Relaxed structures: Rh2GeSi

Films of Rh2GeSi with (100) faces were cut to different thicknesses. Each has the bulk's composition, and bare surfaces. Indices refer to the conventional cell of the ordered crystal (Pmn21). The in-plane lattice was held at the bulk's, and all atoms relaxed.

The (100) surface of Rh2GeSi (Pmn21), 4.8 Å film, relaxed in PBE (GPAW):
12
Lattice="5.6842 0 0 0 6.4871 0 0 0 16.1933" pbc="T T F"
Ge 3.179 6.202 6.479
Rh 1.324 1.352 6.573
Rh 4.24 1.904 6.579
Si 0.322 3.491 6.643
Si 5.395 0.46 8.097
Ge 2.566 2.815 8.097
Rh 4.373 4.633 8.097
Rh 1.457 5.116 8.097
Rh 1.324 1.352 9.62
Rh 4.24 1.904 9.615
Si 0.322 3.491 9.55
Ge 3.179 6.202 9.714

The (100) surface of Rh2GeSi (Pmn21), 6.4 Å film, relaxed in PBE (GPAW):
16
Lattice="5.6842 0 0 0 6.4871 0 0 0 17.79" pbc="T T F"
Ge 3.161 6.2 6.499
Rh 1.316 1.364 6.632
Rh 4.225 1.886 6.655
Si 0.311 3.482 6.679
Rh 4.327 4.591 8.018
Rh 1.409 5.155 8.019
Si 5.373 0.403 8.056
Ge 2.528 2.867 8.09
Si 0.311 3.647 9.734
Ge 3.156 6.11 9.7
Rh 1.358 1.348 9.772
Rh 4.275 1.912 9.771
Si 5.373 0.239 11.111
Rh 1.46 5.13 11.135
Rh 4.369 4.607 11.158
Ge 2.523 2.957 11.291

The (100) surface of Rh2GeSi (Pmn21), 8.0 Å film, relaxed in PBE (GPAW):
20
Lattice="5.6842 0 0 0 6.4871 0 0 0 19.3867" pbc="T T F"
Ge 3.178 6.208 6.459
Si 0.326 3.478 6.641
Rh 1.326 1.347 6.657
Rh 4.241 1.888 6.69
Rh 4.354 4.596 8.02
Rh 1.436 5.147 8.012
Si 5.372 0.381 8.083
Ge 2.523 2.88 8.091
Rh 1.351 1.295 9.693
Rh 4.278 1.951 9.693
Si 0.333 3.673 9.693
Ge 3.181 6.103 9.693
Si 5.372 0.381 11.304
Ge 2.523 2.88 11.295
Rh 4.354 4.596 11.367
Rh 1.436 5.147 11.374
Rh 1.326 1.347 12.73
Rh 4.241 1.888 12.697
Si 0.326 3.478 12.746
Ge 3.178 6.208 12.928

The (100) surface of Rh2GeSi (Pmn21), 9.6 Å film, relaxed in PBE (GPAW):
24
Lattice="5.6842 0 0 0 6.4871 0 0 0 20.9833" pbc="T T F"
Ge 3.175 6.195 6.488
Rh 1.314 1.344 6.626
Rh 4.227 1.888 6.651
Si 0.316 3.478 6.672
Rh 4.329 4.589 8.03
Rh 1.411 5.151 8.03
Si 5.365 0.398 8.066
Ge 2.517 2.866 8.071
Rh 1.354 1.304 9.705
Rh 4.28 1.944 9.701
Si 0.339 3.65 9.708
Ge 3.188 6.117 9.688
Si 5.346 0.406 11.276
Ge 2.496 2.874 11.295
Rh 4.33 4.548 11.279
Rh 1.404 5.188 11.282
Si 0.319 3.641 12.917
Ge 3.167 6.109 12.913
Rh 1.355 1.345 12.953
Rh 4.273 1.907 12.953
Si 5.369 0.235 14.312
Rh 1.457 5.131 14.333
Rh 4.37 4.587 14.357
Ge 2.509 2.951 14.495
